Trigonal MnFe2Zn4 from first principles

MnFe2Zn4 was built from MnCo2Al4 (R-3m) by replacing Al by Zn, then replacing Co by Fe.

Method
Our DFT code relaxed the cell in r2SCAN, with our DFT code's soft PAW datasets, plane waves to 500 eV, Gaussian smearing of 0.1 eV. A copy was also relaxed with PBEsol (our DFT code) and the machine-learned potential MACE-MPA-0.

Computing times, on virtual CPUs of a shared AMD EPYC server
Method | k-points | One run
r2SCAN (our DFT code) | 10×10×10 | 2.2 min on 1 CPU
PBEsol (our DFT code) | 10×10×10 | 65 s on 1 CPU
MACE-MPA-0 | n/a | under 1 s on 1 CPU
PBEsol+DMFT (w2dynamics) | 10×10×10 | not given
One run is the wall time to compute the 7-atom cell from scratch, at fixed geometry with those k-points, plus any analysis of its bands, orbitals and charges, which differs between methods. DMFT's k-points and times are for primitive cells, which can have fewer atoms, and one run covers its bands and all the iterations of its loop.

r2SCAN tends to overstate a metal's moments. The formation energy's elemental references include antiferromagnetic fcc Mn. Bulk MnFe2Zn4 was computed with parallel spins. At its relaxed geometry under PBEsol, the lower of two antiparallel starts ends within 15 meV per magnetic atom, so the true order is left open. That test may not hold for r2SCAN, which finds much larger moments.

Structure
The crystal is trigonal (R-3m). Its primitive cell in POSCAR format:
MnFe2Zn4
1.0
2.0733 3.5911 0
-2.0733 3.5911 0
0 -2.3941 6.2224
Zn Mn Fe
4 1 2
Direct
0.1391 0.1391 0.4174
0.8609 0.8609 0.5826
0.4183 0.4183 0.255
0.5817 0.5817 0.745
0 0 0
0.2826 0.2826 0.8479
0.7174 0.7174 0.1521

Properties
Property | Method and value
Formation energy (eV/atom) | r2SCAN gives 0.092, PBEsol gives 0.092, MACE-MPA-0 gives 0.083
Spin moment per atom (μB) | r2SCAN gives 1.16, PBEsol gives 0.84
Volume per atom (Å³) | r2SCAN gives 13.24, PBEsol gives 12.29, MACE-MPA-0 gives 12.97
Bulk modulus (GPa) | MACE-MPA-0 gives 99

It has no band gap in r2SCAN. GAM in the program VASP disagrees on the volume per atom, giving 14.30 Å³. Dynamical mean-field theory (PBEsol+DMFT in w2dynamics; U = 6.6 eV and J = 0.82 eV on Fe d; U = 6 eV and J = 0.76 eV on Mn d) describes the paramagnet at 600 K. Such results depend on U and J. The paramagnet is a metal whose carriers scatter off the localised d electrons of Mn, so no mass enhancement is given. It has unscreened d moments of up to 3.0 μB.

Stability
At 0 K, r2SCAN finds no imaginary vibration at the zone centre, though PBEsol finds almost no stiffness against one strain. In r2SCAN it is unstable against its elements.